Trigonal PbZnTe2 from first principles

This crystal was modelled from HgZnTe2 (R3m; itself made from ZnTe by substitution) by replacing Hg by Pb.

Our DFT code relaxed the cell in PBE, with our DFT code's soft PAW datasets, plane waves to 420 eV, Gaussian smearing of 0.02 eV. That geometry also served for the hybrid HSE03 (VASP). A copy was also relaxed with the machine-learned potential PET-OMAD-S.

Computing times, on virtual CPUs of a shared Intel Xeon (Granite Rapids) server
Method | k-points | One run
PBE (our DFT code) | 8×8×8 | 2.2 min on 1 CPU
r2SCAN (our DFT code) | 8×8×8 | 2.3 min on 1 CPU
HSE03 (VASP) | 4×4×4 | not given
PET-OMAD-S | n/a | under 1 s on 1 CPU
One run is the wall time to compute the 4-atom cell from scratch, at fixed geometry with those k-points, plus any analysis of its bands, orbitals and charges, which differs between methods.

A machine-learned potential finds that this structure, once disturbed, distorts and gains at least 67 meV per atom. The HSE03 k-mesh misses a band edge, which was reached by a step of 0.17 eV along the PBE bands. Spin-orbit coupling is left out of the properties listed below, though the crystal holds Pb and Te. In PBE, the valence edge lies off the points of symmetry and was only roughly located, which at times puts the hole mass 10% or more off.

The crystal is trigonal (R3m). Its primitive cell in POSCAR format:
PbZnTe2
1.0
-4.4431 0 0
2.2216 -3.8478 0
2.2216 1.2826 8.863
Zn Te Pb
1 2 1
Direct
0.4974 0.2487 0.746
0.2864 0.1432 0.4295
0.2212 0.6106 0.8318
0.4951 0.7476 0.2427

Property | Method and value
Band gap (eV) | PBE gives 0.69, HSE03 gives 0.98
Formation energy (eV/atom) | PBE gives −0.306, PET-OMAD-S gives −0.226
Volume per atom (Å³) | PBE gives 37.88, PET-OMAD-S gives 35.71
Harmonic-mean electron mass (m_e) | PBE gives 0.422
Harmonic-mean hole mass (m_e) | PBE gives 0.43
Highest TO phonon at Γ (cm⁻¹) | PBE gives 164, PET-OMAD-S gives 180

In PBE the gap is indirect; the valence edge is mainly Te p; the conduction edge is mainly Pb p and Te p.

At 0 K, PBE finds it unstable against strain, though PBE in the program VASP finds no imaginary vibration at the zone centre.